Computed properties of MoW3S6 (Pm)

This crystal was derived from Mo2S3 (P21/m) by replacing 75% of the Mo by W in an ordered pattern.

How was it computed?
VASP relaxed the cell in r2SCAN, with PBE PAW potentials (S, Mo_sv, W_sv), a 450 eV cutoff, Gaussian smearing of 0.1 eV. A copy was also relaxed with PBEsol (VASP) and the machine-learned potential SevenNet-l3i5.

Computing times, on virtual CPUs of a shared Intel Xeon server
Method | k-points | One run
r2SCAN (VASP) | 6×11×4 | 5.6 min on 2 CPUs
PBEsol (VASP) | 6×11×4 | 5.4 min on 1 CPU
SevenNet-l3i5 | n/a | under 1 s on 1 CPU
One run is the wall time to compute the 10-atom cell from scratch, at fixed geometry with those k-points, plus any analysis of its bands, orbitals and charges, which differs between methods.

The formation energy's elemental references include the S8 molecule. The density of states is a broadened average over interpolated bands, and can be 20% or more from the value at the Fermi level itself.

What does the calculation predict?
Property | Method and value
Formation energy (eV/atom) | r2SCAN gives −0.664, PBEsol gives −0.677, SevenNet-l3i5 gives −0.583
Volume per atom (Å³) | r2SCAN gives 16.68, PBEsol gives 15.97, SevenNet-l3i5 gives 16.57
Bulk modulus (GPa) | SevenNet-l3i5 gives 96
Density of states within 0.4 eV of E_F (states/eV per atom) | r2SCAN gives 0.33, PBEsol gives 0.37

It has no band gap in r2SCAN, and the states at the Fermi level are mainly W d and Mo d.

What is known of its stability?
At 0 K, SevenNet-l3i5 finds it unstable, with imaginary vibration in a supercell of 80 atoms (down to 27i cm⁻¹). Its r2SCAN energy of mixing from Mo2S3 and W2S3 in the P21/m structure is −11 meV/atom.

Where are the atoms?
The crystal is monoclinic, Pm (No. 6), with a = 6.155 Å, b = 3.215 Å, c = 8.647 Å, β = 102.8°. Its sites are S 1b (0.497, 1/2, 0.303), 1a (0.498, 0, 0.697), 1b (0.724, 1/2, 0.015), 1a (0.279, 0, 0.984), 1b (0.973, 1/2, 0.660), 1a (0.029, 0, 0.342); W 1b (0.109, 1/2, 0.119), 1a (0.895, 0, 0.880), 1b (0.314, 1/2, 0.513); Mo 1a (0.682, 0, 0.486).